Computed properties of Zr6Mn7 (R-3m)

The starting structure is a calculated one from the Alexandria database (agm003272152).

How was it computed?
Structure relaxed by PBEsol in a DFT program. Also run on that structure: the hybrid HSE06. Relaxed separately: the machine-learned potential MACE-MPA-0.

Computing times, on virtual CPUs of a shared AMD EPYC server
Method | k-points | One run
PBEsol | 7×7×7 | 43 s on 1 CPU
r2SCAN | 7×7×7 | 50 s on 1 CPU
HSE06 | 7×7×7 | 74 s on 16 CPUs
HISS | 7×7×7 | 64 s on 16 CPUs
MACE-MPA-0 | n/a | under 1 s on 1 CPU
One run is the wall time to compute the 13-atom cell from scratch, at fixed geometry with those k-points, plus any analysis of its bands, orbitals and charges, which differs between methods.

The properties listed below are for a state with no moment on Mn. The formation energy's elemental references include antiferromagnetic fcc Mn. HSE06 tends to make a metal's bands too wide and its moments too large, so a GGA is often nearer to measurement. The density of states is a broadened average over interpolated bands, and can be 20% or more from the value at the Fermi level itself.

Where are the atoms?
The crystal is trigonal (R-3m). Its primitive cell in extended XYZ format, in Å:
13
Lattice="4.2229 -2.4381 0.0006 4.2229 2.4381 0.0006 -2.8166 0 9.5823" pbc="T T T"
Mn 0 0 0
Mn -1.401 0 7.53
Mn 7.031 0 2.053
Mn 4.93 -1.213 2.053
Mn 0.699 1.213 7.531
Mn 0.699 -1.213 7.531
Mn 4.93 1.213 2.053
Zr -0.001 0 4.8
Zr 5.63 0 4.783
Zr 2.815 0 0.456
Zr 2.814 0 9.127
Zr 2.815 0 3.342
Zr 2.814 0 6.242

What is known of its stability?
At 0 K, PBEsol finds no imaginary vibration at the zone centre.

What does the calculation predict?
Property | PBEsol | HSE06 | MACE-MPA-0
Formation energy (eV/atom) | −0.137 | n/a | −0.103
Volume per atom (Å³) | 15.18 | n/a | 16.42
Bulk modulus (GPa) | 173 | n/a | 96
Density of states within 0.4 eV of E_F (states/eV per atom) | 1.24 | 0.65 | n/a
Shear modulus (GPa) | 29 | n/a | 25

It has no band gap in PBEsol, and the states at the Fermi level are mainly Mn d. It has none in HSE06 or HISS either. r2SCAN in a DFT program disagrees on the formation energy, giving 0.149 eV/atom.